Cubic ScLaCrGa6 from first principles

This crystal was built from SmLaCrGa6 (F-43m; itself made from Sm2MnGa6 by substitution) by replacing Sm by Sc.

PBE: plane-wave DFT (VASP), gave the structure
PET-OMat-S: machine-learned potential, relaxed for itself
r2SCAN: meta-GGA DFT (VASP), at the PBE geometry

Computing times, on virtual CPUs of a shared server
Method | k-points | One run
PBE (VASP) | 6×6×6 | 2 min on 6 CPUs
r2SCAN (VASP) | 6×6×6 | 4.5 min on 6 CPUs
PET-OMat-S | n/a | under 1 s on 1 CPU
One run is the wall time to compute the 9-atom cell from scratch, at fixed geometry with those k-points, plus any analysis of its bands, orbitals and charges, which differs between methods.

The density of states is a broadened average over interpolated bands, and can be 20% or more from the value at the Fermi level itself. The spins were started parallel, and another order may lie lower.

Cubic, F-43m (No. 216), with a = 8.841 Å
Cr 4b (0, 0, 1/2)
Ga 24f (0, 0, 0.218)
La 4c (1/4, 1/4, 1/4)
Sc 4d (1/4, 1/4, 3/4)

Property | PBE | PET-OMat-S | r2SCAN
Formation energy (eV/atom) | −0.396 | −0.389 | n/a
Spin moment per atom (μB) | 0.19 | n/a | 0.25
Volume per atom (Å³) | 19.20 | 19.01 | n/a
Bulk modulus (GPa) | n/a | 80 | n/a
Density of states at E_F (states/eV per atom) | 0.48 | n/a | 0.39

It has no band gap in PBE, and the states at the Fermi level are mainly Cr d and Ga p.

At 0 K, PET-OMat-S finds no imaginary vibration in a supercell of 72 atoms.